Relaxed structures: CsPbI2Br

In CsPbI2Br, every Pb atom was replaced by Ge or Sn. Each began in the structure of CsPbI2Br, and the atoms and the lattice relaxed within its symmetry.

CsPbI2Br (P4/mmm), unstable to distortion according to a learned potential, relaxed in SCAN (VASP):
{"group": "P4/mmm", "cell": {"a": 6.329, "c": 5.895}, "sites": [["Br", "1b", 0, 0, 0.5], ["Cs", "1d", 0.5, 0.5, 0.5], ["I", "2f", 0, 0.5, 0], ["Pb", "1a", 0, 0, 0]]}

CsGeI2Br (P4/mmm), unstable to distortion according to a learned potential, relaxed in r2SCAN (VASP):
{"group": "P4/mmm", "cell": {"a": 5.972, "c": 5.561}, "sites": [["Br", "1b", 0, 0, 0.5], ["Cs", "1d", 0.5, 0.5, 0.5], ["Ge", "1a", 0, 0, 0], ["I", "2f", 0, 0.5, 0]]}

CsGeI2Br (P4/mmm), unstable to distortion according to a learned potential, relaxed in PBEsol (VASP):
{"group": "P4/mmm", "cell": {"a": 5.883, "c": 5.49}, "sites": [["Br", "1b", 0, 0, 0.5], ["Cs", "1d", 0.5, 0.5, 0.5], ["Ge", "1a", 0, 0, 0], ["I", "2f", 0, 0.5, 0]]}

CsGeI2Br (P4/mmm), unstable to distortion according to a learned potential, relaxed in SCAN (VASP):
{"group": "P4/mmm", "cell": {"a": 5.952, "c": 5.552}, "sites": [["Br", "1b", 0, 0, 0.5], ["Cs", "1d", 0.5, 0.5, 0.5], ["Ge", "1a", 0, 0, 0], ["I", "2f", 0, 0.5, 0]]}

CsSnI2Br (P4/mmm), unstable to distortion according to a learned potential, relaxed in SCAN (VASP):
{"group": "P4/mmm", "cell": {"a": 6.236, "c": 5.803}, "sites": [["Br", "1b", 0, 0, 0.5], ["Cs", "1d", 0.5, 0.5, 0.5], ["I", "2f", 0, 0.5, 0], ["Sn", "1a", 0, 0, 0]]}
